Relaxed structures: Si3Ge2Sn

One point defect at a time was put into Si3Ge2Sn: Ge-on-Si antisite (next to 1 Ge and 3 Sn); Ge vacancy (site 1 of 2); H interstitial. The perfect cell has 24 atoms. Its lattice was held, and the atoms relaxed.

A neutral Ge-on-Si antisite (next to 1 Ge and 3 Sn) in Si3Ge2Sn (P3m1), 24-atom cell, relaxed in PBEsol (GPAW):
{"group": "P3m1", "cell": {"a": 8.065, "c": 9.895}, "sites": [["Ge", "1a", 0, 0, 0.5962], ["Ge", "1a", 0, 0, 0.8421], ["Ge", "1b", "1/3", "2/3", 0.9191], ["Ge", "3d", 0, 0.5, 0.838], ["Ge", "3d", 0.3342, 0.1671, 0.9208], ["Si", "1b", "1/3", "2/3", 0.1622], ["Si", "1c", "2/3", "1/3", 0.2357], ["Si", "3d", 0.1669, 0.3339, 0.234], ["Si", "3d", 0.3338, 0.1669, 0.1641], ["Si", "3d", 0.5001, 0.0003, 0.5962], ["Sn", "1c", "2/3", "1/3", 0.4976], ["Sn", "3d", 0.1685, 0.337, 0.4959]]}

A neutral Ge vacancy (site 1 of 2) in Si3Ge2Sn (P3m1), 24-atom cell, spin-polarized, relaxed in PBEsol (GPAW):
{"group": "P3m1", "cell": {"a": 8.065, "c": 9.895}, "sites": [["Ge", "1c", "2/3", "1/3", 0.8392], ["Ge", "3d", 0.0051, 0.5025, 0.915], ["Ge", "3d", 0.1475, 0.2949, 0.8547], ["Si", "1a", 0, 0, 0.1359], ["Si", "1b", "1/3", "2/3", 0.2365], ["Si", "1c", "2/3", "1/3", 0.5915], ["Si", "3d", 0.1644, 0.3287, 0.6089], ["Si", "3d", 0.328, 0.164, 0.2253], ["Si", "3d", 0.5002, 0.0005, 0.161], ["Sn", "1b", "1/3", "2/3", 0.5054], ["Sn", "3d", 0.3269, 0.1634, 0.4923]]}

A neutral H interstitial in Si3Ge2Sn (P3m1), 24-atom cell, spin-polarized, relaxed in PBEsol (GPAW):
25
Lattice="8.0653 0 0 -4.0327 6.9848 0 0 0 9.8947" pbc="T T T"
Si -0.035 2.308 1.508
Si 4.067 2.308 1.508
Si 2.016 5.861 1.508
Si -2.016 5.821 1.623
Si 2.016 3.492 1.953
Si 4.044 0.007 2.23
Si 8.054 0.007 2.23
Si 6.049 3.479 2.23
H 2.015 3.493 3.536
Sn 4.071 0.022 4.813
Sn 8.027 0.022 4.813
Sn 6.049 3.448 4.813
Sn 2.017 3.492 5.485
Si 2.016 1.034 5.882
Si 6.049 1.164 5.857
Si -0.112 4.721 5.881
Si 4.146 4.722 5.882
Ge 6.049 1.164 8.235
Ge 2.016 1.128 8.275
Ge -0.032 4.675 8.275
Ge 4.064 4.675 8.275
Ge 0 2.328 9.004
Ge 4.033 2.328 9.004
Ge 2.016 5.821 9.004
Ge -2.016 5.821 9.136
